Relaxed structures: AlGaP2

One point defect at a time was put into AlGaP2: P-on-Al antisite (site 1 of 2); Al-on-Ga antisite (site 1 of 2); Ga vacancy (site 2 of 2). The perfect cell has 24 atoms. Its lattice was held, and the atoms relaxed.

AlGaP2 (P-4m2), relaxed in PBE (VASP):
{"group": "P-4m2", "cell": {"a": 3.896, "c": 16.491}, "sites": [["Al", "1b", 0.5, 0.5, 0], ["Al", "2e", 0, 0, 0.1666], ["Ga", "1d", 0, 0, 0.5], ["Ga", "2f", 0.5, 0.5, 0.3333], ["P", "2g", 0, 0.5, 0.0833], ["P", "2g", 0, 0.5, 0.4167], ["P", "2g", 0, 0.5, 0.7504]]}

A neutral P-on-Al antisite (site 1 of 2) in AlGaP2 (P-4m2), 24-atom cell, relaxed in PBE (VASP):
24
Lattice="-3.896 3.896 0 -3.896 -3.896 0 3.896 0 16.4906" pbc="T T T"
Al -3.896 0 0.014
P -3.896 -1.928 1.365
P -3.896 1.928 1.365
Al -1.948 -1.948 2.741
Al -1.948 1.948 2.741
P -5.846 0 4.113
P -1.946 0 4.113
Al -3.896 0 5.486
Al 0 0 5.497
P -3.896 -1.945 6.862
P -3.896 1.945 6.862
Ga -1.948 -1.948 8.244
Ga -1.948 1.948 8.244
P -1.945 0 9.623
P 1.945 0 9.623
Ga -3.896 0 10.99
Ga 0 0 10.999
P 0 -1.95 12.378
P 0 1.95 12.378
Ga -1.948 -1.948 13.751
Ga -1.948 1.948 13.751
P -1.914 0 15.133
P 1.914 0 15.133
P -3.896 0 16.48

A neutral Al-on-Ga antisite (site 1 of 2) in AlGaP2 (P-4m2), 24-atom cell, relaxed in PBE (VASP):
{"group": "I-42m", "cell": {"a": 5.51, "c": 32.981}, "sites": [["Al", "2b", 0, 0, 0.5], ["Al", "4d", 0, 0.5, 0.25], ["Al", "4e", 0, 0, 0.1667], ["Al", "4e", 0, 0, 0.3333], ["Ga", "2a", 0, 0, 0], ["Ga", "8h", 0, 0.5, 0.0834], ["P", "8i", 0.2495, 0.2495, 0.5416], ["P", "8i", 0.2499, 0.2499, 0.3748], ["P", "8i", 0.25, 0.25, 0.2083]]}

A neutral Ga vacancy (site 2 of 2) in AlGaP2 (P-4m2), 24-atom cell, spin-polarized, relaxed in PBE (VASP):
23
Lattice="-3.896 3.896 0 -3.896 -3.896 0 3.896 0 16.4906" pbc="T T T"
P -3.893 -1.948 1.358
P -3.899 1.948 1.358
Al -1.948 -1.948 2.735
Al -1.948 1.948 2.721
P -5.844 -0.005 4.118
P -1.948 0.005 4.118
Al -3.896 0 5.492
Al 0 0 5.492
P -3.891 -1.948 6.87
P -3.901 1.948 6.87
Ga -1.948 1.948 8.248
Ga -1.948 -1.948 8.267
P -1.948 0.007 9.634
P 1.948 -0.007 9.634
Ga -3.896 0 11.048
Ga 0 0 11.048
P -0.033 -1.948 12.391
P 0.033 1.948 12.391
Ga -1.948 -1.948 13.79
P -1.948 0.026 15.087
P 1.948 -0.026 15.087
Al -3.896 0 16.438
Al 0 0 16.438
